Relaxed structures: Ta2GeSi3

In Ta2GeSi3, every Ta atom was replaced by Ti or Mo. Each began in the structure of Ta2GeSi3, and the atoms and the lattice relaxed within its symmetry.

Ti2GeSi3 (Amm2), unstable to distortion according to a learned potential, relaxed in PBEsol (VASP):
{"group": "Amm2", "cell": {"a": 4.533, "b": 4.553, "c": 8.367}, "sites": [["Ge", "2a", 0, 0, 0.3299], ["Si", "2a", 0, 0, 0.6722], ["Si", "2b", 0.5, 0, 0.1662], ["Si", "2b", 0.5, 0, 0.8293], ["Ti", "2a", 0, 0, 0.9999], ["Ti", "2b", 0.5, 0, 0.5024]]}

Mo2GeSi3 (Amm2), held on the lattice of Ta2GeSi3, relaxed in PBEsol (VASP):
{"group": "Amm2", "cell": {"a": 4.646, "b": 4.646, "c": 8.221}, "sites": [["Ge", "2a", 0, 0, 0.3355], ["Mo", "2a", 0, 0, 0.9995], ["Mo", "2b", 0.5, 0, 0.5054], ["Si", "2a", 0, 0, 0.6626], ["Si", "2b", 0.5, 0, 0.1591], ["Si", "2b", 0.5, 0, 0.8379]]}
